Relaxed structures: RbMnBr3

In RbMnBr3, the spins of the Mn atoms were started parallel, alternating in sign from one plane of Mn to the next, or absent. The atoms, the lattice and the sizes of the moments relaxed in each state.

RbMnBr3 (P63/mmc), spins ferromagnetic, relaxed in PBE (GPAW):
{"group": "P6_3/mmc", "cell": {"a": 7.634, "c": 6.554}, "sites": [["Br", "6h", 0.1619, 0.3239, 0.25], ["Mn", "2a", 0, 0, 0], ["Rb", "2d", "1/3", "2/3", 0.75]]}

RbMnBr3 (P63/mmc), spins alternating (0001) planes, relaxed in PBE (GPAW):
{"group": "P6_3/mmc", "cell": {"a": 7.636, "c": 6.465}, "sites": [["Br", "6h", 0.1623, 0.3247, 0.25], ["Mn", "2a", 0, 0, 0], ["Rb", "2d", "1/3", "2/3", 0.75]]}

RbMnBr3 (P63/mmc), no spin, relaxed in PBE (GPAW):
{"group": "P6_3/mmc", "cell": {"a": 7.469, "c": 5.938}, "sites": [["Br", "6h", 0.1552, 0.3103, 0.25], ["Mn", "2a", 0, 0, 0], ["Rb", "2d", "1/3", "2/3", 0.75]]}
